Relaxed structures: GaAl3P2As2

In GaAl3P2As2, a fraction x of the P atoms was replaced by Sb. Every composition used one cell of 8 atoms with 2 of these sites, and the atoms and the lattice relaxed.

GaAl3P2As2 (Amm2), relaxed in PBEsol+D3 (GPAW):
{"group": "Amm2", "cell": {"a": 3.931, "b": 7.852, "c": 11.095}, "sites": [["Al", "2a", 0, 0, 0.5051], ["Al", "4e", 0.5, 0.2499, 0.7456], ["As", "4d", 0, 0.2487, 0.3746], ["Ga", "2a", 0, 0, 0.0036], ["P", "2b", 0.5, 0, 0.1257], ["P", "2b", 0.5, 0, 0.6253]]}

GaAl3P2As2 (Amm2), relaxed in vdW-DF3-opt2 (Quantum ESPRESSO):
{"group": "Amm2", "cell": {"a": 3.958, "b": 7.909, "c": 11.18}, "sites": [["Al", "2a", 0, 0, 0.5049], ["Al", "4e", 0.5, 0.2498, 0.7455], ["As", "4d", 0, 0.249, 0.3747], ["Ga", "2a", 0, 0, 0.004], ["P", "2b", 0.5, 0, 0.1255], ["P", "2b", 0.5, 0, 0.6251]]}

GaAl3P2As2 (Amm2), relaxed in SCAN (VASP):
{"group": "Amm2", "cell": {"a": 3.937, "b": 7.868, "c": 11.124}, "sites": [["Al", "2a", 0, 0, 0.5037], ["Al", "4e", 0.5, 0.2487, 0.7459], ["As", "4d", 0, 0.25, 0.8747], ["Ga", "2a", 0, 0, 0.0047], ["P", "2b", 0.5, 0, 0.1263], ["P", "2b", 0.5, 0, 0.6241]]}

GaAl3P2As2 (Amm2), relaxed in LC-ωPBE (our DFT code):
{"group": "Amm2", "cell": {"a": 3.893, "b": 7.794, "c": 11.037}, "sites": [["Al", "2a", 0, 0, 0.5042], ["Al", "4e", 0.5, 0.25, 0.246], ["As", "4d", 0, 0.2498, 0.8754], ["Ga", "2a", 0, 0, 0.0036], ["P", "2b", 0.5, 0, 0.1242], ["P", "2b", 0.5, 0, 0.6252]]}

GaAl3P2As2 (Amm2), relaxed in AM05 (SIESTA):
{"group": "Amm2", "cell": {"a": 3.956, "b": 7.909, "c": 11.179}, "sites": [["Al", "2a", 0, 0, 0.5049], ["Al", "4e", 0.5, 0.2499, 0.7456], ["As", "4d", 0, 0.2489, 0.3747], ["Ga", "2a", 0, 0, 0.0039], ["P", "2b", 0.5, 0, 0.1254], ["P", "2b", 0.5, 0, 0.6252]]}

GaAl3SbPAs2 (Amm2), relaxed in HSE06 (our DFT code):
{"group": "Amm2", "cell": {"a": 4.065, "b": 8.142, "c": 11.484}, "sites": [["Al", "2a", 0, 0, 0.5051], ["Al", "4e", 0.5, 0.2341, 0.7524], ["As", "4d", 0, 0.2488, 0.3745], ["Ga", "2a", 0, 0, 0.9904], ["P", "2b", 0.5, 0, 0.6246], ["Sb", "2b", 0.5, 0, 0.1263]]}

GaAl3SbPAs2 (Amm2), relaxed in PBEsol (our DFT code):
{"group": "Amm2", "cell": {"a": 4.058, "b": 8.124, "c": 11.453}, "sites": [["Al", "2a", 0, 0, 0.5049], ["Al", "4e", 0.5, 0.2335, 0.7525], ["As", "4d", 0, 0.249, 0.3746], ["Ga", "2a", 0, 0, 0.9905], ["P", "2b", 0.5, 0, 0.6241], ["Sb", "2b", 0.5, 0, 0.1264]]}

GaAl3SbPAs2 (Amm2), relaxed in r2SCAN (our DFT code):
{"group": "Amm2", "cell": {"a": 4.064, "b": 8.139, "c": 11.478}, "sites": [["Al", "2a", 0, 0, 0.5049], ["Al", "4e", 0.5, 0.2339, 0.7525], ["As", "4d", 0, 0.2491, 0.3745], ["Ga", "2a", 0, 0, 0.9904], ["P", "2b", 0.5, 0, 0.6245], ["Sb", "2b", 0.5, 0, 0.1262]]}

GaAl3SbPAs2 (Amm2), relaxed in PBEsol+D3 (GPAW):
{"group": "Amm2", "cell": {"a": 4.043, "b": 8.099, "c": 11.411}, "sites": [["Al", "2a", 0, 0, 0.5049], ["Al", "4e", 0.5, 0.2334, 0.7523], ["As", "4d", 0, 0.2483, 0.3743], ["Ga", "2a", 0, 0, 0.991], ["P", "2b", 0.5, 0, 0.6239], ["Sb", "2b", 0.5, 0, 0.127]]}

GaAl3SbPAs2 (Amm2), relaxed in vdW-DF3-opt2 (Quantum ESPRESSO):
{"group": "Amm2", "cell": {"a": 4.078, "b": 8.169, "c": 11.513}, "sites": [["Al", "2a", 0, 0, 0.5052], ["Al", "4e", 0.5, 0.2339, 0.7522], ["As", "4d", 0, 0.2487, 0.3744], ["Ga", "2a", 0, 0, 0.9907], ["P", "2b", 0.5, 0, 0.6245], ["Sb", "2b", 0.5, 0, 0.1265]]}

GaAl3SbPAs2 (Amm2), relaxed in LC-ωPBE (our DFT code):
{"group": "Amm2", "cell": {"a": 4.009, "b": 8.03, "c": 11.362}, "sites": [["Al", "2a", 0, 0, 0.5049], ["Al", "4e", 0.5, 0.2347, 0.7526], ["As", "4d", 0, 0.2495, 0.375], ["Ga", "2a", 0, 0, 0.9903], ["P", "2b", 0.5, 0, 0.6247], ["Sb", "2b", 0.5, 0, 0.125]]}

GaAl3SbPAs2 (Amm2), relaxed in AM05 (SIESTA):
{"group": "Amm2", "cell": {"a": 4.078, "b": 8.163, "c": 11.513}, "sites": [["Al", "2a", 0, 0, 0.5051], ["Al", "4e", 0.5, 0.2339, 0.7524], ["As", "4d", 0, 0.2486, 0.3743], ["Ga", "2a", 0, 0, 0.9905], ["P", "2b", 0.5, 0, 0.6244], ["Sb", "2b", 0.5, 0, 0.1265]]}

GaAl3Sb2As2 (Amm2), relaxed in HSE06 (our DFT code):
{"group": "Amm2", "cell": {"a": 4.189, "b": 8.375, "c": 11.85}, "sites": [["Al", "2a", 0, 0, 0.4902], ["Al", "4e", 0.5, 0.249, 0.7593], ["As", "4d", 0, 0.2497, 0.8747], ["Ga", "2a", 0, 0, 0.9921], ["Sb", "2b", 0.5, 0, 0.1253], ["Sb", "2b", 0.5, 0, 0.6244]]}

GaAl3Sb2As2 (Amm2), relaxed in SCAN (VASP):
{"group": "Amm2", "cell": {"a": 4.183, "b": 8.366, "c": 11.835}, "sites": [["Al", "2a", 0, 0, 0.4917], ["Al", "4e", 0.5, 0.2494, 0.2596], ["As", "4d", 0, 0.2486, 0.3747], ["Ga", "2a", 0, 0, 0.9901], ["Sb", "2b", 0.5, 0, 0.1234], ["Sb", "2b", 0.5, 0, 0.626]]}

GaAl3Sb2As2 (Amm2), relaxed in LC-ωPBE (our DFT code):
{"group": "Amm2", "cell": {"a": 4.124, "b": 8.246, "c": 11.703}, "sites": [["Al", "2a", 0, 0, 0.4902], ["Al", "4e", 0.5, 0.2491, 0.7594], ["As", "4d", 0, 0.2485, 0.8752], ["Ga", "2a", 0, 0, 0.9921], ["Sb", "2b", 0.5, 0, 0.1241], ["Sb", "2b", 0.5, 0, 0.6244]]}

GaAl3Sb2As2 (Amm2), relaxed in AM05 (SIESTA):
{"group": "Amm2", "cell": {"a": 4.202, "b": 8.4, "c": 11.878}, "sites": [["Al", "2a", 0, 0, 0.4902], ["Al", "4e", 0.5, 0.2488, 0.7592], ["As", "4d", 0, 0.2497, 0.8746], ["Ga", "2a", 0, 0, 0.9924], ["Sb", "2b", 0.5, 0, 0.1256], ["Sb", "2b", 0.5, 0, 0.6242]]}
